Relaxed structures: CoCuSi2

Films of CoCuSi2 with (100) faces were cut to different thicknesses. Each has the bulk's composition, and bare surfaces. Indices refer to the conventional cell of the ordered crystal (Pmn21). The in-plane lattice was held at the bulk's, and all atoms relaxed.

The (100) surface of CoCuSi2 (Pmn21), 3.4 Å film, relaxed in PBE (VASP):
8
Lattice="5.1807 0 0 0 5.6739 0 0 0 14.709" pbc="T T F"
Cu 3.772 1.781 6.37
Si 2.813 5.258 6.53
Co 1.269 1.144 6.776
Si 0.401 3.165 6.759
Co 3.912 3.981 7.933
Si 4.78 0.328 7.95
Si 2.367 2.421 8.179
Cu 1.409 4.618 8.339

The (100) surface of CoCuSi2 (Pmn21), 5.1 Å film, relaxed in PBE (VASP):
12
Lattice="5.1807 0 0 0 5.6739 0 0 0 16.418" pbc="T T F"
Cu 3.784 1.778 6.475
Si 2.966 5.274 6.589
Si 0.394 3.161 6.693
Co 1.247 1.084 6.806
Si 4.767 0.454 8.209
Si 2.312 2.409 8.209
Co 3.93 3.943 8.209
Cu 1.352 4.645 8.209
Co 1.247 1.084 9.612
Si 0.394 3.161 9.725
Si 2.966 5.274 9.83
Cu 3.784 1.778 9.943

The (100) surface of CoCuSi2 (Pmn21), 6.8 Å film, relaxed in PBE (VASP):
16
Lattice="5.1807 0 0 0 5.6739 0 0 0 18.1271" pbc="T T F"
Cu 3.762 1.792 6.511
Si 2.947 5.252 6.534
Si 0.418 3.208 6.562
Co 1.215 1.083 6.668
Co 3.905 3.938 8.115
Si 4.84 0.465 8.19
Si 2.179 2.333 8.228
Cu 1.364 4.625 8.244
Cu 3.817 1.788 9.883
Si 0.341 3.302 9.937
Si 3.002 5.17 9.899
Co 1.276 1.101 10.012
Co 3.966 3.92 11.459
Si 4.762 0.371 11.565
Si 2.234 2.415 11.593
Cu 1.418 4.629 11.616
